Mg6NPSb2 (Fm-3m)

Mg6NPSb2 was modelled from Mg6NPBi2 (Fm-3m) by replacing Bi by Sb.

Our DFT code relaxed the cell in HSE06, with our DFT code's soft PAW datasets, plane waves to 420 eV, Gaussian smearing of 0.02 eV. A copy was also relaxed with r2SCAN (our DFT code) and the machine-learned potential SevenNet-l3i5.

Computing times, on virtual CPUs of a shared AMD EPYC server
Method | k-points | One run
HSE06 (our DFT code) | 5×5×5 | 41 s on 4 CPUs
HSE06 (VASP) | 3×3×3 | not given
r2SCAN (our DFT code) | 5×5×5 | 22 s on 1 CPU
r2SCAN+rVV10 (our DFT code) | 5×5×5 | 15 s on 1 CPU
DD-r2SCANH (VASP) | 3×3×3 | not given
SevenNet-l3i5 | n/a | 1.1 s on 1 CPU
One run is the wall time to compute the 10-atom cell from scratch, at fixed geometry with those k-points, plus any analysis of its bands, orbitals and charges, which differs between methods. One run of DD-r2SCANH (VASP) leaves out the run for its permittivity. Semilocal runs correct the energies, forces and stresses of HSE06 (VASP) for a coarse k-mesh, and a single run's time leaves them out.

A machine-learned potential finds that this structure, once disturbed, distorts and gains at least 14 meV per atom. Spin-orbit coupling is left out of the properties listed below, though the crystal holds Sb. The formation energy's elemental references include orthorhombic P.

Method | Band gap (eV) | Formation energy (eV/atom) | Volume per atom (Å³) | Bulk modulus (GPa)
HSE06 | 1.23 | −0.611 | 19.26 | n/a
r2SCAN | 1.10 | −0.647 | 19.32 | n/a
SevenNet-l3i5 | n/a | −0.537 | 19.81 | 53

In HSE06 the gap is direct; the valence edge is mainly Sb p; the conduction edge is mainly Mg s and Sb d. GAM typically makes a semiconductor's gap 0.7 eV too narrow. GAM in the program VASP disagrees on the band gap, giving 0.16 eV. Local-orbital AM05 in the program SIESTA disagrees on the band gap, giving 0.64 eV.

At 0 K, PBEsol in our DFT code finds it unstable, with imaginary vibration at the zone centre (down to 76i cm⁻¹), though GAM in the program VASP finds no imaginary vibration at the zone centre.

The crystal is cubic (Fm-3m). Its primitive cell in fractional coordinates:
a, b, c = 6.482, 6.482, 6.482 Å; α, β, γ = 60°, 60°, 60°
N 0.5 0.5 0.5
Mg 0.7305 0.2695 0.2695
Mg 0.2695 0.7305 0.7305
Mg 0.2695 0.7305 0.2695
Mg 0.7305 0.2695 0.7305
Mg 0.2695 0.2695 0.7305
Mg 0.7305 0.7305 0.2695
P 0 0 0
Sb 0.25 0.25 0.25
Sb 0.75 0.75 0.75